Eu2NdPt9 (R-3m)

The starting structure is that of NdNi3 (R-3m), with the Nd on one of its sites replaced by Eu, and Ni replaced by Pt.

VASP relaxed the atoms and the lattice in PBE+U, with PBE PAW potentials (Nd_3, Eu, Pt), a 520 eV cutoff, Gaussian smearing of 0.1 eV, U = 6 eV on Eu f and 6×6×6 k-points along the computed cell's own vectors. The spins are collinear and spin–orbit coupling is left out, so no moment has an orbital part. An atom's moment is the part within a sphere round it, so the atoms' moments needn't add up to the cell's. In a test, a search of spin orders like the one below ended with antiparallel spins for three in four known antiferromagnets, and with parallel ones for seven in eight ferromagnets.

Computing times, on virtual CPUs of a shared Intel Xeon server
Method | k-points | Work | Runs | Total CPU time
PBE+U (VASP) | 6×6×6 | 1 cell of 12 atoms, relaxed | 5 | 44 h
A total includes any relaxation, mostly from another method's geometry, and further runs for band edges, spin states, other properties or references, whose cells and meshes can differ.

The 4f electrons of Nd are frozen in the core, as in Nd³⁺, so no computed moment includes theirs. By Hund's rules the free ion has 3.27 μB, from spin and orbit together, and a crystal's field can lower that. The PBE+U formation energy is against the pure elements, each relaxed by the same method, and has no fitted corrections. In a test on known compounds, such values lay typically 0.05 eV per atom from measured enthalpies, and over 0.18 in one case of ten. It doesn't show whether the crystal is stable against other compounds.

The crystal is trigonal (R-3m). Its 12-atom cell in JSON:
{"lattice_angstrom": [[-2.7321, 4.7322, 0.0], [2.7321, 4.7322, 0.0], [-2.7321, -1.5774, -8.9863]], "species": ["Nd", "Eu", "Eu", "Pt", "Pt", "Pt", "Pt", "Pt", "Pt", "Pt", "Pt", "Pt"], "fractional": [[0.0, 0.0, 0.0], [0.8581, 0.2838, 0.4258], [0.1419, 0.7162, 0.5742], [0.4161, 0.1677, 0.249], [0.4161, 0.6651, 0.249], [0.9187, 0.6651, 0.249], [0.5839, 0.8323, 0.751], [0.5839, 0.3349, 0.751], [0.0813, 0.3349, 0.751], [0.6674, 0.6651, 0.9977], [0.3326, 0.3349, 0.0023], [0.5, 0.0, 0.5]]}

Spin moments in μB, without the 4f electrons of Nd, in the same order of atoms:
PBE+U: 0.02 6.70 6.70 −0.03 −0.03 −0.03 −0.03 −0.03 −0.03 −0.02 −0.02 −0.04

Net spin moment of the 12-atom cell, without the 4f electrons of Nd: PBE+U gives 13.92 μB
Formation energy: PBE+U gives −0.783 eV/atom
Volume: PBE+U gives 19.36 Å³ per atom

In PBE+U the state given has parallel spins, and no gap or one of under 0.1 eV. Its spins started with sizes of 7 μB on Eu. The crystal was first relaxed from a start with parallel spins, and two other patterns of signs were then tried at that geometry. The first state is the one given. The nearest other had antiparallel spins that cancel, and lay within 1 meV per atom of Eu of it, above or below. So small a difference leaves the true order open. The relaxation kept the symmetry of the atoms and their starting spins. Any distortions of under 0.02 Å were then averaged out.